Lu2Sn2O7 (C2/m)

This crystal was derived from Lu2Si2O7 (C2/m) by replacing Si by Sn.

Our DFT code relaxed the cell in PBEsol, with our DFT code's soft PAW datasets, plane waves to 420 eV, Gaussian smearing of 0.02 eV. That geometry also served for the hybrid HSE06@PBE (GPAW) and optB88-vdW (VASP). A copy was also relaxed with the machine-learned potential SevenNet-l3i5.

Computing times, on virtual CPUs of a shared Intel Xeon (Granite Rapids) server
Method | k-points | One run
PBEsol (our DFT code) | 5×5×6 | 3 min on 1 CPU
optB88-vdW (VASP) | 5×5×6 | not given
HSE06@PBE (GPAW) | 3×3×3 | not given
SevenNet-l3i5 | n/a | 1 s on 1 CPU
One run is the wall time to compute the 11-atom cell from scratch, at fixed geometry with those k-points, plus any analysis of its bands, orbitals and charges, which differs between methods.

In PBEsol, the valence edge lies off the points of symmetry and was only roughly located, which at times puts the hole mass 10% or more off.

Property | Method and value
Band gap (eV) | PBEsol gives 2.46, HSE06@PBE gives 4.40, optB88-vdW gives 2.61
Formation energy (eV/atom) | PBEsol gives −2.473, SevenNet-l3i5 gives −2.490
Volume per atom (Å³) | PBEsol gives 15.44, SevenNet-l3i5 gives 15.79
Bulk modulus (GPa) | PBEsol gives 117, SevenNet-l3i5 gives 113
Harmonic-mean electron mass (m_e) | PBEsol gives 0.380, optB88-vdW gives 0.390
Harmonic-mean hole mass (m_e) | PBEsol gives 1.97, optB88-vdW gives 2.15
Shear modulus (GPa) | PBEsol gives 37, SevenNet-l3i5 gives 36

In PBEsol the gap is indirect; the valence edge is mainly O p.

A sample of this composition has been made, with a cell that fits Fd-3m (Powell et al., 2019).

At 0 K, PBEsol finds a vibration that is very soft or unstable.

The crystal is monoclinic (C2/m). Its primitive cell in POSCAR format:
Lu2Sn2O7
1.0
3.3692 -4.7441 -0.0237
3.3692 4.7441 -0.0237
-1.0329 0 5.3199
O Sn Lu
7 2 2
Direct
0.4098 0.0585 0.1954
0.9415 0.5902 0.8046
0.5902 0.9415 0.8046
0.0585 0.4098 0.1954
0 0 0.5
0.443 0.443 0.7322
0.557 0.557 0.2678
0.7448 0.7448 0.6084
0.2552 0.2552 0.3916
0.3088 0.6912 0
0.6912 0.3088 0

Lu has 6 O at 2.13 to 2.31 Å; Sn has 5 O at 1.92 to 2.26 Å.